Relaxed structures: Ge3Si3N8

One point defect at a time was put into Ge3Si3N8: N vacancy (site 2 of 8); Si vacancy (site 3 of 3). The perfect cell has 28 atoms. Its lattice was held, and the atoms relaxed.

Ge3Si3N8 (Pm), relaxed in PBE (VASP):
{"group": "Pm", "cell": {"a": 7.872, "b": 3.017, "c": 7.9, "beta": 119.86}, "sites": [["Ge", "1a", 0.1759, 0, 0.7718], ["Ge", "1a", 0.5954, 0, 0.8307], ["Ge", "1b", 0.7617, 0.5, 0.5861], ["N", "1a", 0.3299, 0, 0.6568], ["N", "1a", 0.3379, 0, 0.0426], ["N", "1a", 0.6899, 0, 0.6611], ["N", "1a", 0.9712, 0, 0.3025], ["N", "1b", 0.0285, 0.5, 0.702], ["N", "1b", 0.2968, 0.5, 0.3272], ["N", "1b", 0.6632, 0.5, 0.321], ["N", "1b", 0.6822, 0.5, 0.9825], ["Si", "1a", 0.2302, 0, 0.4025], ["Si", "1b", 0.4069, 0.5, 0.1775], ["Si", "1b", 0.8301, 0.5, 0.2356]]}

A neutral N vacancy (site 2 of 8) in Ge3Si3N8 (Pm), 28-atom cell, spin-polarized, relaxed in PBE (VASP):
27
Lattice="0 -6.0338 0 7.8721 0 -0.0015 3.9347 3.0169 6.8506" pbc="T T T"
N 5.399 -3.024 0.36
N 5.399 0.007 0.36
Si 5.554 -4.525 1.269
Si 5.379 -1.508 1.275
Si 2.116 -4.525 1.639
Si 2.253 -1.508 1.591
N 1.393 -2.972 2.093
N 1.393 -0.045 2.093
N 7 -4.525 2.241
N 3.886 -1.508 2.2
N 6.822 -1.508 2.296
Si 7.661 -2.989 2.83
Si 7.661 -0.027 2.83
Ge 4.149 1.508 3.565
Ge 4.164 -1.508 4.031
N 5.039 -3.055 4.382
N 5.039 0.038 4.382
N 7.861 -3.006 4.559
N 7.861 -0.01 4.559
N 10.483 1.508 4.822
N 10.428 -1.508 4.894
Ge 9.552 -3.042 5.322
Ge 9.552 0.025 5.322
Ge 6.37 -3.029 5.655
Ge 6.37 0.012 5.655
N 6.275 -1.508 6.746
N 6.322 1.508 6.715

A neutral Si vacancy (site 3 of 3) in Ge3Si3N8 (Pm), 28-atom cell, spin-polarized, relaxed in PBE (VASP):
27
Lattice="0 -6.0338 0 7.8721 0 -0.0015 3.9347 3.0169 6.8506" pbc="T T T"
N 5.333 -2.86 0.275
N 5.333 -0.157 0.275
Si 5.395 -1.508 1.309
Si 2.165 -4.525 1.548
Si 2.268 -1.508 1.57
N 1.408 -2.987 2.029
N 1.408 -0.03 2.029
N 3.813 -4.525 2.096
N 3.892 -1.508 2.239
N 6.843 -1.508 2.305
N 6.949 -4.525 2.48
Si 7.683 -2.998 2.785
Si 7.683 -0.019 2.785
Ge 4.228 1.508 3.875
Ge 4.164 -1.508 4.062
N 5.064 -3.028 4.458
N 7.894 -2.958 4.527
N 7.894 -0.059 4.527
N 5.064 0.011 4.458
N 10.45 1.508 4.742
N 10.439 -1.508 4.92
Ge 9.557 -3.04 5.343
Ge 9.557 0.023 5.343
Ge 6.443 -3.016 5.665
Ge 6.443 -0.001 5.665
N 6.205 -1.508 6.67
N 6.349 1.508 6.694
